Crystal record: RuMo2Pd (P4/mmm)

This crystal was derived from RuFe2Pd (P4/mmm; itself made from CoFe by substitution) by replacing Fe by Mo.

PBEsol: plane-wave DFT (VASP), gave the structure
PET-OMat-S: machine-learned potential, relaxed for itself

Computing times, on virtual CPUs of a shared server
Method | k-points | One run
PBEsol (VASP) | 13×13×4 | not given
r2SCAN (Quantum ESPRESSO) | 13×13×4 | 9.2 min on 16 CPUs
PET-OMat-S | n/a | under 1 s on 1 CPU
One run is the wall time to compute the 8-atom cell from scratch, at fixed geometry with those k-points, plus any analysis of its bands, orbitals and charges, which differs between methods.

A machine-learned potential finds that this structure, once disturbed, distorts and gains at least 291 meV per atom. The density of states is a broadened average over interpolated bands, and can be 20% or more from the value at the Fermi level itself.

The crystal is tetragonal (P4/mmm). Its 8-atom cell in POSCAR format:
RuMo2Pd
1.0
3.2992 0 0
0 0 -3.2992
0 11.0172 0
Mo Ru Pd
4 2 2
Direct
0 0 0.3626
0 0 0.1374
0 0 0.8626
0 0 0.6374
0.5 0.5 0.25
0.5 0.5 0.75
0.5 0.5 0
0.5 0.5 0.5

Formation energy (eV/atom): PBEsol gives 0.235, PET-OMat-S gives 0.234
Volume per atom (Å³): PBEsol gives 14.99, PET-OMat-S gives 15.60
Density of states within 0.4 eV of E_F (states/eV per atom): PBEsol gives 1.02

It has no band gap in PBEsol, and the states at the Fermi level are mainly Mo d and Ru d.

At 0 K, PET-OMat-S finds it unstable against strain. In PBEsol it is unstable against its elements.